Crystal record: Na2SnMg2Te4 (C2/m)

Na2SnMg2Te4 was built from Cs2SnZn2Te4 (C2/m) by replacing Cs by Tl, then replacing Zn by Mg, then replacing Tl by Na.

We optimised the atoms and lattice with plane-wave r2SCAN in our DFT code, keeping the symmetry. For comparison we relaxed it with the hybrid HSE06 (our DFT code) and PBEsol (our DFT code).

Computing times, on virtual CPUs of a shared AMD EPYC server
Method | k-points | One run
r2SCAN (our DFT code) | 5×5×3 | 67 s on 1 CPU
PBEsol (our DFT code) | 5×5×3 | 44 s on 1 CPU
mBJ (VASP) | 5×5×3 | not given
HSE06 (our DFT code) | 4×4×2 | 63 s on 2 CPUs
Hartree-Fock (VASP) | 3×3×2 | not given
One run is the wall time to compute the 9-atom cell from scratch, at fixed geometry with those k-points, plus any analysis of its bands, orbitals and charges, which differs between methods. Semilocal runs correct the energies, forces and stresses of HSE06 (our DFT code) for a coarse k-mesh, and a single run's time leaves them out.

A machine-learned potential finds that this structure, once disturbed, distorts and gains at least 15 meV per atom. Spin-orbit coupling is left out of the properties listed below, though the crystal holds Te. The HSE06 k-mesh is coarse, which can put its gap about 0.05 eV off.

Band gap (eV): r2SCAN gives 0.96, HSE06 gives 1.18, PBEsol gives 0.59
Formation energy (eV/atom): r2SCAN gives −0.842, HSE06 gives −0.819, PBEsol gives −0.690
Volume per atom (Å³): r2SCAN gives 32.41, HSE06 gives 32.35, PBEsol gives 30.89
Bulk modulus (GPa): PBEsol gives 21

In r2SCAN the gap is indirect; the valence edge is mainly Te p. Hartree-Fock typically makes a semiconductor's gap 5.9 eV too wide. Hartree-Fock in the program VASP disagrees on the band gap, giving 5.64 eV. Local-orbital PBEsol in the program CP2K has no result, as its relaxation didn't settle in 14 steps. MS1 in the program VASP has no result, as its relaxation didn't settle in 14 steps.

At 0 K, r2SCAN finds it unstable, with imaginary vibration at the zone centre (down to 48i cm⁻¹).

The crystal is monoclinic (C2/m). Its primitive cell in fractional coordinates:
a, b, c = 4.484, 8.792, 8.685 Å; α, β, γ = 117.24°, 90°, 104.78°
Mg 0.67 0.3399 0.9739
Mg 0.33 0.6601 0.0261
Sn 0 0 0
Te 0.7774 0.5547 0.8005
Te 0.2226 0.4453 0.1995
Te 0.4951 0.9903 0.7312
Te 0.5049 0.0097 0.2688
Na 0.8817 0.7635 0.4556
Na 0.1183 0.2365 0.5444